Bi2Sb2SeTe5 (Cm)

The starting structure is that of Sb2Te3 (R-3m), with 1/2 of the Sb replaced by Bi and 1/6 of the Te replaced by Se in one ordered arrangement.

Method
VASP relaxed the cell in PBE+D3(BJ), with PBE PAW potentials (Se, Sb, Te, Bi_d), a 450 eV cutoff, Gaussian smearing of 0.02 eV.

Computing times, on virtual CPUs of a shared server
Method | k-points | One run
PBE+D3(BJ) (VASP) | 6×3×6 | not given
HSE06@PBE (GPAW) | 3×2×3 | 3.3 min on 4 CPUs
One run is the wall time to compute the 10-atom cell from scratch, at fixed geometry with those k-points, plus any analysis of its bands, orbitals and charges, which differs between methods.

Structure
The crystal is monoclinic (Cm). Its primitive cell in fractional coordinates:
a, b, c = 4.286, 7.416, 10.252 Å; α, β, γ = 96.9°, 102.07°, 90°
Se 0.9967 0.999 0.9934
Sb 0.9026 0.2945 0.8052
Sb 0.4059 0.8101 0.8118
Te 0.1818 0.392 0.3636
Te 0.3158 0.1054 0.6316
Te 0.6885 0.8963 0.377
Te 0.8214 0.6086 0.6429
Te 0.4971 0.4991 0.9942
Bi 0.5931 0.1887 0.1862
Bi 0.097 0.7063 0.194

Properties
Method | Formation energy (eV/atom) | Volume per atom (Å³)
PBE+D3(BJ) | −0.204 | 31.63